Crystal record: La3Cu4Ge4 (I-43m)

La3Cu4Ge4 was derived from La3Cu4Ga4 (I-43m) by replacing Ga by Sn, then replacing Sn by Ge.

Structure relaxed by PBEsol in the program VASP. Relaxed separately: the machine-learned potential SevenNet-l3i5 and r2SCAN (VASP).

Computing times, on virtual CPUs of a shared Intel Xeon server
Method | k-points | One run
PBEsol (VASP) | 6×6×6 | 3.5 min on 2 CPUs
r2SCAN (VASP) | 6×6×6 | 3.3 min on 16 CPUs
MS1 (VASP) | 6×6×6 | 7.8 min on 4 CPUs
HSE06 (VASP) | 6×6×6 | 53 min on 16 CPUs
SevenNet-l3i5 | n/a | under 1 s on 1 CPU
One run is the wall time to compute the 11-atom cell from scratch, at fixed geometry with those k-points, plus any analysis of its bands, orbitals and charges, which differs between methods. HSE06 (VASP) takes its exact exchange from every second k-point along each axis.

A machine-learned potential finds that this structure, once disturbed, distorts and gains at least 41 meV per atom. Optical values are for the mean permittivity over polarisations, from direct transitions, broadened by 0.1 eV or more, and lack excitons, local fields and phonons. They have a k-mesh of their own (8×8×8), which can leave them a few per cent off. Free electrons have Gaussian fillings of 0.2 eV here, and an assumed damping of 0.1 eV. In tests on known metals, the reflectance of orange or red light was typically 5 points off, but up to 30 in coloured ones such as copper and gold. In tests on known crystals, the index and extinction at 193 nm were typically 0.1 off, and at times 0.6.

data_La3Cu4Ge4
_symmetry_space_group_name_H-M 'I-43m'
_symmetry_Int_Tables_number 217
_cell_length_a 7.554
_cell_length_b 7.554
_cell_length_c 7.554
_cell_angle_alpha 90
_cell_angle_beta 90
_cell_angle_gamma 90
loop_
_atom_site_label
_atom_site_fract_x
_atom_site_fract_y
_atom_site_fract_z
Cu1 0.3737 0.3737 0.3737
Ge1 0.1915 0.1915 0.1915
La1 0 0 0.5

At 0 K, SevenNet-l3i5 finds no imaginary vibration at the zone centre.

Property | PBEsol | SevenNet-l3i5 | r2SCAN
Formation energy (eV/atom) | −0.464 | −0.544 | n/a
Volume per atom (Å³) | 19.59 | 19.97 | 20.18
Reflectance at 589 nm (%) | 59.4 | n/a | 58.0
Refractive index at 589 nm | 2.80 | n/a | 2.89
Extinction coefficient at 193 nm | 2.03 | n/a | 1.96
Bulk modulus (GPa) | n/a | 74 | n/a

It has no band gap in PBEsol. It has none in HSE06 either. PBEsol in the program GPAW has no result, as it didn't converge within the allowed steps. PBEsol+D3 in the program GPAW has no result, as it didn't converge within the allowed steps.